BaMgAsO4F (C2/c)

This crystal was derived from CaMgAsO4F (Cc) by replacing Ca by Ba.

How was it computed?
VASP relaxed the cell in HSE06, with PBE PAW potentials (O, F, Mg, As, Ba_sv_GW), a 520 eV cutoff, Gaussian smearing of 0.02 eV, 25% exact exchange screened at 0.2 1/Å, and energies, forces and stresses corrected to twice the k-points along each axis by r2SCAN's change. A copy was also relaxed with r2SCAN (VASP) and the machine-learned potential SevenNet-0.

Computing times, on virtual CPUs of a shared Intel Xeon server
Method | k-points | One run
HSE06 (VASP) | 3×3×2 | 5.5 min on 16 CPUs
r2SCAN (VASP) | 5×5×4 | 5.4 min on 6 CPUs
mTASK (VASP) | 5×5×4 | 6.4 min on 4 CPUs
mBJ (VASP) | 5×5×4 | 8.5 min on 2 CPUs
B3LYP (VASP) | 3×3×2 | 2.5 min on 16 CPUs
SevenNet-0 | n/a | under 1 s on 1 CPU
One run is the wall time to compute the 16-atom cell from scratch, at fixed geometry with those k-points, plus any analysis of its bands, orbitals and charges, which differs between methods. Semilocal runs correct the energies, forces and stresses of HSE06 (VASP) for a coarse k-mesh, and a single run's time leaves them out.

The HSE06 k-mesh is coarse, which can put its gap about 0.05 eV off.

Where are the atoms?
{"space_group": "C2/c (No. 15)", "abc_angstrom": [7.082, 9.443, 7.311], "angles": [90, 111.83, 90], "sites": [["O", "8f", 0.0972, 0.2032, 0.6145], ["O", "8f", 0.3208, 0.0867, 0.0921], ["F", "4e", 0, 0.0624, 0.25], ["Mg", "4a", 0, 0, 0], ["Ba", "4e", 0, 0.3375, 0.25], ["As", "4e", 0, 0.6945, 0.25]]}

What does the calculation predict?
Property | HSE06 | r2SCAN | SevenNet-0
Band gap (eV) | 5.89 | 4.64 | n/a
Formation energy (eV/atom) | −2.596 | −2.733 | −2.479
Volume per atom (Å³) | 14.18 | 14.08 | 14.78
Bulk modulus (GPa) | n/a | n/a | 75
Harmonic-mean electron mass (m_e) | 0.448 | 0.474 | n/a

In HSE06 the gap is indirect; the conduction edge is mainly O s, O p and As s. mBJ in the program VASP disagrees on the harmonic-mean electron mass, giving 0.606 m_e.

What is known of its stability?
At 0 K, SevenNet-0 finds it unstable, with imaginary vibration in a supercell of 64 atoms (down to 49i cm⁻¹).